Relaxed structures: MgSiO3

The amount of Al in MgSiO3 was varied, by putting it in place of one Si atom (site 1 of 2) in cells of 30 and 20 atoms. In each cell the atoms and the lattice relaxed.

Al substituting for Si (site 1 of 2) in MgSiO3 (Imm2), 16.7% Al, spin-polarized, relaxed in PBE (VASP):
{"group": "Imm2", "cell": {"a": 8.519, "b": 10.776, "c": 5.896}, "sites": [["Al", "2a", 0, 0, 0.6815], ["Mg", "4d", 0, 0.2702, 0.9599], ["Mg", "8e", 0.1661, 0.2323, 0.4642], ["O", "2b", 0, 0.5, 0.3742], ["O", "2b", 0, 0.5, 0.9774], ["O", "4c", 0.1738, 0, 0.4724], ["O", "4c", 0.1753, 0, 0.8803], ["O", "4d", 0, 0.1111, 0.1774], ["O", "4d", 0, 0.1732, 0.6715], ["O", "8e", 0.1645, 0.3881, 0.6792], ["O", "8e", 0.1661, 0.3348, 0.1723], ["Si", "2b", 0, 0.5, 0.6724], ["Si", "4c", 0.1671, 0.5, 0.1802], ["Si", "4c", 0.1696, 0, 0.1739]]}

Al substituting for Si (site 1 of 2) in MgSiO3 (Imm2), 25% Al, relaxed in PBE (VASP):
{"group": "C2", "cell": {"a": 11.201, "b": 5.896, "c": 5.704, "beta": 104.79}, "sites": [["Al", "2b", 0, 0.3026, 0.5], ["Mg", "4c", 0.2325, 0.5172, 0.3663], ["Mg", "4c", 0.2326, 0.5205, 0.8654], ["O", "4c", 0.0015, 0.1039, 0.2396], ["O", "4c", 0.0016, 0.5111, 0.2417], ["O", "4c", 0.1097, 0.8063, 0.5588], ["O", "4c", 0.1122, 0.805, 0.0524], ["O", "4c", 0.1649, 0.3115, 0.0805], ["O", "4c", 0.174, 0.3112, 0.5878], ["Si", "2a", 0, 0.304, 0], ["Si", "4c", 0, 0.8099, 0.2468]]}
